Relaxed structures: Mo5RuAl2

In Mo5RuAl2, one Al atom in 8 was replaced by Zn, Ge or Cd. All runs used one cell of 32 atoms, in which the atoms and the lattice relaxed.

Mo5RuAl2 (P-4m2), relaxed in HSE06:
{"group": "P-4m2", "cell": {"a": 4.888, "c": 4.913}, "sites": [["Al", "2g", 0, 0.5, 0.7616], ["Mo", "1d", 0, 0, 0.5], ["Mo", "4k", 0.2487, 0.5, 0.2571], ["Ru", "1a", 0, 0, 0]]}

Mo5RuAl2 (P-4m2), relaxed in HSEsol:
{"group": "P-4m2", "cell": {"a": 4.861, "c": 4.886}, "sites": [["Al", "2g", 0, 0.5, 0.7615], ["Mo", "1d", 0, 0, 0.5], ["Mo", "4k", 0.2487, 0.5, 0.2569], ["Ru", "1a", 0, 0, 0]]}

Zn substituting for Al in Mo5RuAl2 (P-4m2), 1 in 8, relaxed in r2SCAN:
{"group": "Imm2", "cell": {"a": 9.816, "b": 9.823, "c": 9.874}, "sites": [["Al", "2a", 0, 0, 0.1201], ["Al", "2a", 0, 0, 0.6204], ["Al", "2b", 0, 0.5, 0.1199], ["Al", "8e", 0.2498, 0.25, 0.8801], ["Mo", "4c", 0.1243, 0, 0.3722], ["Mo", "4c", 0.1244, 0.5, 0.3724], ["Mo", "4c", 0.1245, 0.5, 0.8717], ["Mo", "4c", 0.1246, 0, 0.8719], ["Mo", "4d", 0, 0.2498, 0.25], ["Mo", "4d", 0, 0.2509, 0.7494], ["Mo", "8e", 0.2492, 0.3745, 0.6282], ["Mo", "8e", 0.2498, 0.3742, 0.1281], ["Ru", "4d", 0, 0.2493, 0.4993], ["Ru", "4d", 0, 0.2495, 0.9999], ["Zn", "2b", 0, 0.5, 0.6202]]}

Zn substituting for Al in Mo5RuAl2 (P-4m2), 1 in 8, relaxed in PBEsol:
{"group": "Imm2", "cell": {"a": 9.766, "b": 9.772, "c": 9.825}, "sites": [["Al", "2a", 0, 0, 0.1204], ["Al", "2a", 0, 0, 0.6207], ["Al", "2b", 0, 0.5, 0.1202], ["Al", "8e", 0.2498, 0.25, 0.8798], ["Mo", "4c", 0.1246, 0, 0.3724], ["Mo", "4c", 0.1246, 0.5, 0.3728], ["Mo", "4c", 0.1246, 0.5, 0.8718], ["Mo", "4c", 0.1248, 0, 0.872], ["Mo", "4d", 0, 0.2498, 0.25], ["Mo", "4d", 0, 0.251, 0.7494], ["Mo", "8e", 0.2491, 0.3747, 0.628], ["Mo", "8e", 0.2498, 0.3744, 0.1279], ["Ru", "4d", 0, 0.2495, 0.9999], ["Ru", "4d", 0, 0.2495, 0.4994], ["Zn", "2b", 0, 0.5, 0.6205]]}

Zn substituting for Al in Mo5RuAl2 (P-4m2), 1 in 8, relaxed in HSE06:
{"group": "Imm2", "cell": {"a": 9.768, "b": 9.775, "c": 9.822}, "sites": [["Al", "2a", 0, 0, 0.1194], ["Al", "2a", 0, 0, 0.6197], ["Al", "2b", 0, 0.5, 0.119], ["Al", "8e", 0.2497, 0.25, 0.8809], ["Mo", "4c", 0.1241, 0, 0.3718], ["Mo", "4c", 0.1242, 0.5, 0.3715], ["Mo", "4c", 0.1244, 0, 0.8714], ["Mo", "4c", 0.1244, 0.5, 0.8714], ["Mo", "4d", 0, 0.2498, 0.2501], ["Mo", "4d", 0, 0.2507, 0.7495], ["Mo", "8e", 0.2494, 0.3743, 0.6288], ["Mo", "8e", 0.2498, 0.3741, 0.1286], ["Ru", "4d", 0, 0.2492, 0.4991], ["Ru", "4d", 0, 0.2494, 0.9999], ["Zn", "2b", 0, 0.5, 0.6196]]}

Zn substituting for Al in Mo5RuAl2 (P-4m2), 1 in 8, relaxed in HSEsol:
{"group": "Imm2", "cell": {"a": 9.711, "b": 9.717, "c": 9.766}, "sites": [["Al", "2a", 0, 0, 0.1195], ["Al", "2a", 0, 0, 0.6198], ["Al", "2b", 0, 0.5, 0.1191], ["Al", "8e", 0.2497, 0.2501, 0.8808], ["Mo", "4c", 0.1241, 0.5, 0.3719], ["Mo", "4c", 0.1242, 0, 0.3719], ["Mo", "4c", 0.1244, 0.5, 0.8714], ["Mo", "4c", 0.1244, 0, 0.8716], ["Mo", "4d", 0, 0.2498, 0.2501], ["Mo", "4d", 0, 0.2509, 0.7494], ["Mo", "8e", 0.2492, 0.3743, 0.6286], ["Mo", "8e", 0.2498, 0.3741, 0.1285], ["Ru", "4d", 0, 0.2494, 0.4992], ["Ru", "4d", 0, 0.2495, 0.9999], ["Zn", "2b", 0, 0.5, 0.6197]]}

Ge substituting for Al in Mo5RuAl2 (P-4m2), 1 in 8, relaxed in r2SCAN:
{"group": "Imm2", "cell": {"a": 9.821, "b": 9.831, "c": 9.877}, "sites": [["Al", "2a", 0, 0, 0.1198], ["Al", "2a", 0, 0, 0.6199], ["Al", "2b", 0, 0.5, 0.1201], ["Al", "8e", 0.2498, 0.25, 0.88], ["Ge", "2b", 0, 0.5, 0.6205], ["Mo", "4c", 0.1242, 0, 0.8715], ["Mo", "4c", 0.1245, 0.5, 0.3728], ["Mo", "4c", 0.1245, 0, 0.3723], ["Mo", "4c", 0.1247, 0.5, 0.8719], ["Mo", "4d", 0, 0.2493, 0.2497], ["Mo", "4d", 0, 0.2497, 0.7501], ["Mo", "8e", 0.2492, 0.3748, 0.1281], ["Mo", "8e", 0.2493, 0.3742, 0.6279], ["Ru", "4d", 0, 0.2488, 0.4995], ["Ru", "4d", 0, 0.2492, 0.0001]]}

Ge substituting for Al in Mo5RuAl2 (P-4m2), 1 in 8, relaxed in PBEsol:
{"group": "Imm2", "cell": {"a": 9.771, "b": 9.781, "c": 9.829}, "sites": [["Al", "2a", 0, 0, 0.1201], ["Al", "2a", 0, 0, 0.6202], ["Al", "2b", 0, 0.5, 0.1204], ["Al", "8e", 0.2498, 0.25, 0.8797], ["Ge", "2b", 0, 0.5, 0.6208], ["Mo", "4c", 0.1244, 0, 0.8717], ["Mo", "4c", 0.1246, 0.5, 0.373], ["Mo", "4c", 0.1246, 0, 0.3724], ["Mo", "4c", 0.1248, 0.5, 0.8721], ["Mo", "4d", 0, 0.2493, 0.2497], ["Mo", "4d", 0, 0.2498, 0.75], ["Mo", "8e", 0.2493, 0.3749, 0.1279], ["Mo", "8e", 0.2493, 0.3744, 0.6278], ["Ru", "4d", 0, 0.2488, 0.4995], ["Ru", "4d", 0, 0.2493, 0.0001]]}

Ge substituting for Al in Mo5RuAl2 (P-4m2), 1 in 8, relaxed in HSE06:
{"group": "Imm2", "cell": {"a": 9.771, "b": 9.78, "c": 9.824}, "sites": [["Al", "2a", 0, 0, 0.1191], ["Al", "2a", 0, 0, 0.6191], ["Al", "2b", 0, 0.5, 0.1194], ["Al", "8e", 0.2497, 0.2501, 0.8806], ["Ge", "2b", 0, 0.5, 0.6198], ["Mo", "4c", 0.1241, 0, 0.871], ["Mo", "4c", 0.1244, 0, 0.3718], ["Mo", "4c", 0.1244, 0.5, 0.3724], ["Mo", "4c", 0.1246, 0.5, 0.8714], ["Mo", "4d", 0, 0.2492, 0.2497], ["Mo", "4d", 0, 0.2496, 0.7501], ["Mo", "8e", 0.2492, 0.3747, 0.1286], ["Mo", "8e", 0.2493, 0.3741, 0.6283], ["Ru", "4d", 0, 0.2492, 0.4995], ["Ru", "4d", 0, 0.2492, 0.0002]]}

Ge substituting for Al in Mo5RuAl2 (P-4m2), 1 in 8, relaxed in HSEsol:
{"group": "Imm2", "cell": {"a": 9.714, "b": 9.723, "c": 9.769}, "sites": [["Al", "2a", 0, 0, 0.1192], ["Al", "2a", 0, 0, 0.6191], ["Al", "2b", 0, 0.5, 0.1194], ["Al", "8e", 0.2497, 0.2501, 0.8806], ["Ge", "2b", 0, 0.5, 0.6199], ["Mo", "4c", 0.1241, 0, 0.8711], ["Mo", "4c", 0.1244, 0.5, 0.3726], ["Mo", "4c", 0.1245, 0, 0.3719], ["Mo", "4c", 0.1246, 0.5, 0.8714], ["Mo", "4d", 0, 0.2492, 0.2497], ["Mo", "4d", 0, 0.2497, 0.7501], ["Mo", "8e", 0.2492, 0.3742, 0.6282], ["Mo", "8e", 0.2492, 0.3747, 0.1285], ["Ru", "4d", 0, 0.2493, 0.0002], ["Ru", "4d", 0, 0.2493, 0.4996]]}

Cd substituting for Al in Mo5RuAl2 (P-4m2), 1 in 8, relaxed in r2SCAN:
{"group": "Imm2", "cell": {"a": 9.853, "b": 9.86, "c": 9.912}, "sites": [["Al", "2a", 0, 0, 0.1202], ["Al", "2a", 0, 0, 0.6204], ["Al", "2b", 0, 0.5, 0.1193], ["Al", "8e", 0.2498, 0.2502, 0.3804], ["Cd", "2b", 0, 0.5, 0.619], ["Mo", "4c", 0.1243, 0, 0.3723], ["Mo", "4c", 0.1247, 0, 0.872], ["Mo", "4c", 0.1259, 0.5, 0.3668], ["Mo", "4c", 0.1259, 0.5, 0.8757], ["Mo", "4d", 0, 0.2464, 0.7511], ["Mo", "4d", 0, 0.2496, 0.2501], ["Mo", "8e", 0.2458, 0.127, 0.1289], ["Mo", "8e", 0.2496, 0.3742, 0.128], ["Ru", "4d", 0, 0.2435, 0.498], ["Ru", "4d", 0, 0.2489, 0.9999]]}

Cd substituting for Al in Mo5RuAl2 (P-4m2), 1 in 8, relaxed in PBEsol:
{"group": "Imm2", "cell": {"a": 9.803, "b": 9.808, "c": 9.862}, "sites": [["Al", "2a", 0, 0, 0.1205], ["Al", "2a", 0, 0, 0.6206], ["Al", "2b", 0, 0.5, 0.1197], ["Al", "8e", 0.2499, 0.2502, 0.3801], ["Cd", "2b", 0, 0.5, 0.6194], ["Mo", "4c", 0.1245, 0, 0.3725], ["Mo", "4c", 0.1248, 0, 0.8721], ["Mo", "4c", 0.1259, 0.5, 0.3673], ["Mo", "4c", 0.126, 0.5, 0.8758], ["Mo", "4d", 0, 0.2465, 0.751], ["Mo", "4d", 0, 0.2496, 0.2501], ["Mo", "8e", 0.2458, 0.1266, 0.1287], ["Mo", "8e", 0.2496, 0.3744, 0.1278], ["Ru", "4d", 0, 0.2437, 0.4982], ["Ru", "4d", 0, 0.2489, 0.9999]]}

Cd substituting for Al in Mo5RuAl2 (P-4m2), 1 in 8, relaxed in HSE06:
{"group": "Imm2", "cell": {"a": 9.803, "b": 9.81, "c": 9.859}, "sites": [["Al", "2a", 0, 0, 0.1194], ["Al", "2a", 0, 0, 0.6196], ["Al", "2b", 0, 0.5, 0.1183], ["Al", "8e", 0.2498, 0.2502, 0.3812], ["Cd", "2b", 0, 0.5, 0.6184], ["Mo", "4c", 0.1239, 0, 0.3718], ["Mo", "4c", 0.1244, 0, 0.8716], ["Mo", "4c", 0.1256, 0.5, 0.366], ["Mo", "4c", 0.1257, 0.5, 0.8753], ["Mo", "4d", 0, 0.2464, 0.7511], ["Mo", "4d", 0, 0.2496, 0.2501], ["Mo", "8e", 0.2458, 0.1271, 0.1296], ["Mo", "8e", 0.2495, 0.3741, 0.1285], ["Ru", "4d", 0, 0.2437, 0.4978], ["Ru", "4d", 0, 0.2487, 0.9999]]}

Cd substituting for Al in Mo5RuAl2 (P-4m2), 1 in 8, relaxed in HSEsol:
{"group": "Imm2", "cell": {"a": 9.746, "b": 9.752, "c": 9.802}, "sites": [["Al", "2a", 0, 0, 0.1195], ["Al", "2a", 0, 0, 0.6197], ["Al", "2b", 0, 0.5, 0.1185], ["Al", "8e", 0.2498, 0.2502, 0.3811], ["Cd", "2b", 0, 0.5, 0.6186], ["Mo", "4c", 0.124, 0, 0.3719], ["Mo", "4c", 0.1244, 0, 0.8717], ["Mo", "4c", 0.1255, 0.5, 0.3666], ["Mo", "4c", 0.1257, 0.5, 0.8752], ["Mo", "4d", 0, 0.2466, 0.751], ["Mo", "4d", 0, 0.2496, 0.2501], ["Mo", "8e", 0.246, 0.127, 0.1293], ["Mo", "8e", 0.2495, 0.3741, 0.1283], ["Ru", "4d", 0, 0.244, 0.4979], ["Ru", "4d", 0, 0.2488, 0]]}
